Relaxed structures: HgO

The amount of Co in HgO was varied, by putting it in place of one Hg atom in cells of 24 and 12 atoms. In each cell the atoms and the lattice relaxed.

HgO (P3221), relaxed in optPBE-vdW (VASP):
{"group": "P3_221", "cell": {"a": 3.71, "c": 8.933}, "sites": [["Hg", "3a", 0, 0.2382, "1/3"], ["O", "3b", 0, 0.5461, "5/6"]]}

Co substituting for Hg in HgO (P3221), 8.33% Co, spin-polarized, relaxed in r2SCAN+rVV10 (our DFT code):
24
Lattice="7.1718 0 0 -3.5859 6.0236 -0.1356 0 -0.1885 8.6415" pbc="T T T"
Hg 4.937 2.296 0.002
O 0.121 2.966 1.298
O 1.986 -0.031 1.44
O 5.588 -0.031 1.44
O 3.707 2.995 1.447
Hg 1.351 3.665 2.743
Hg 3.22 0.711 2.884
Hg -2.308 3.84 2.912
Hg -0.397 0.651 2.964
O 2.577 4.334 4.212
O 4.479 1.382 4.338
O 0.721 1.236 4.539
O -1.215 4.612 4.479
Hg 2.662 2.831 5.656
Hg -0.924 2.941 5.73
Co 1.247 -0.126 5.761
Hg 4.616 -0.126 5.761
O 4.306 4.536 6.847
O 2.371 1.16 6.907
O 0.893 4.39 7.049
O 6.163 1.439 7.174
Hg 3.189 5.121 8.423
Hg 1.278 1.933 8.475
Hg -0.366 5.061 8.503

Co substituting for Hg in HgO (P3221), 8.33% Co, spin-polarized, relaxed in rVV10 (our DFT code):
24
Lattice="7.3568 0 0 -3.6784 6.1366 -0.1162 0 -0.1613 8.7744" pbc="T T T"
Hg 5.051 2.331 0.018
O 0.112 2.993 1.34
O 2.046 -0.027 1.462
O 5.717 -0.027 1.462
O 3.79 3.09 1.469
Hg 1.373 3.752 2.79
Hg 3.315 0.777 2.918
Hg -0.432 0.688 3.022
Hg -2.385 3.987 2.966
O 2.621 4.448 4.286
O 4.609 1.469 4.406
O -1.257 4.788 4.581
O 0.726 1.243 4.657
Co 1.283 -0.108 5.85
Hg 4.786 -0.108 5.85
Hg 2.794 2.892 5.763
Hg -0.884 3.029 5.82
O 4.404 4.679 6.926
O 2.421 1.133 7.002
O 0.93 4.453 7.177
O 6.3 1.474 7.297
Hg 1.293 1.935 8.617
Hg 3.246 5.233 8.561
Hg -0.363 5.145 8.665

Co substituting for Hg in HgO (P3221), 8.33% Co, spin-polarized, relaxed in optPBE-vdW (VASP):
24
Lattice="7.5088 0 0 -3.7544 6.1894 -0.1248 0 -0.1738 8.8368" pbc="T T T"
Hg 5.189 2.375 0.041
O 0.167 3.023 1.316
O 2.14 -0.029 1.473
O 5.876 -0.029 1.473
O 3.921 3.109 1.505
Hg 1.434 3.756 2.78
Hg 3.411 0.752 2.94
Hg -0.43 0.666 3.048
Hg -2.427 4.006 3.012
O 2.667 4.44 4.303
O 4.694 1.439 4.441
O -1.316 4.81 4.637
O 0.718 1.213 4.69
Hg 2.776 2.882 5.762
Co 1.288 -0.116 5.891
Hg 4.853 -0.116 5.891
Hg -0.979 3.075 5.896
O 2.438 1.147 7.021
O 4.472 4.745 6.967
O 0.94 4.518 7.216
O 6.421 1.518 7.354
Hg 1.328 1.951 8.645
Hg 3.325 5.292 8.61
Hg -0.344 5.206 8.718

Co substituting for Hg in HgO (P3221), 8.33% Co, spin-polarized, relaxed in vdW-DF-C09 (SIESTA):
24
Lattice="6.9305 0 0 -3.4653 5.95 -0.005 0 -0.0039 8.4169" pbc="T T T"
Hg 4.596 2.095 0.027
O 3.194 3.026 1.318
O 1.594 -0.001 1.403
O 4.996 -0.001 1.403
O -0.271 2.923 1.483
Hg 2.961 0.975 2.82
Hg 1.13 3.854 2.773
Hg 4.603 3.971 2.836
Hg 6.414 0.842 2.861
O 4.475 1.777 4.189
O 2.567 4.567 4.151
O 0.923 1.363 4.445
O -0.94 4.878 4.388
Hg -0.515 2.985 5.537
Co 1.44 -0.003 5.611
Hg 4.718 -0.003 5.611
Hg 2.95 2.96 5.681
O 2.526 1.067 6.829
O -2.542 4.582 6.773
O 1.01 4.167 7.028
O 6.032 1.378 7.067
Hg 1.137 1.974 8.382
Hg -0.504 4.97 8.398
Hg 2.949 5.103 8.356

Co substituting for Hg in HgO (P3221), 16.7% Co, spin-polarized, relaxed in r2SCAN+rVV10 (our DFT code) (doubtful):
12
Lattice="3.6157 0 0 -1.8079 2.8684 -0.0776 0 -0.4487 17.321" pbc="T T T"
Hg 1.379 2.228 0.044
O 1.929 0.009 1.597
Hg 3.108 0.688 3.111
O 0.621 1.304 4.678
Co 1.402 -0.15 5.774
O 2.429 1.266 6.792
Hg 1.3 1.881 8.359
O 0.121 2.56 9.873
Hg 3.187 0.341 11.426
O 0.863 0.955 12.885
Hg 0.876 -0.374 14.434
O -0.945 1.165 15.906

Co substituting for Hg in HgO (P3221), 16.7% Co, spin-polarized, relaxed in rVV10 (our DFT code):
12
Lattice="3.7277 0 0 -1.8638 2.9078 -0.0618 0 -0.3526 17.5568" pbc="T T T"
Hg 1.405 2.217 0.061
O 1.992 -0.005 1.639
Hg 3.208 0.726 3.162
O 0.628 1.348 4.784
Co 1.46 -0.118 5.852
O 2.492 1.325 6.858
Hg 1.345 1.946 8.481
O 0.128 2.678 10.004
Hg 3.269 0.456 11.582
O 0.889 1.081 13.056
Hg 0.934 -0.294 14.631
O -0.975 1.239 16.144

Co substituting for Hg in HgO (P3221), 16.7% Co, spin-polarized, relaxed in optPBE-vdW (VASP):
12
Lattice="3.7972 0 0 -1.8986 2.9123 -0.0694 0 -0.3976 17.6289" pbc="T T T"
Hg 1.438 2.236 0.062
O 2.063 -0.008 1.66
Hg 3.285 0.712 3.19
O 0.638 1.335 4.816
Co 1.483 -0.133 5.876
O 2.537 1.312 6.867
Hg 1.387 1.935 8.493
O 0.164 2.655 10.024
Hg 3.336 0.411 11.621
O 0.872 1.04 13.108
Hg 0.912 -0.331 14.691
O -1.027 1.21 16.204

Co substituting for Hg in HgO (P3221), 16.7% Co, spin-polarized, relaxed in vdW-DF-C09 (SIESTA):
12
Lattice="3.5295 0 0 -1.7648 2.8143 -0.031 0 -0.1711 16.8617" pbc="T T T"
Hg 1.155 1.924 0.067
O 1.533 0 1.595
Hg 2.979 0.793 2.994
O 0.832 1.381 4.556
Co 1.628 -0.057 5.621
O 2.597 1.32 6.654
Hg 1.214 1.907 8.216
O -0.232 2.701 9.615
Hg 2.92 0.776 11.143
O 0.969 1.433 12.541
Hg 1.084 -0.143 14.051
O 2.734 1.096 15.531
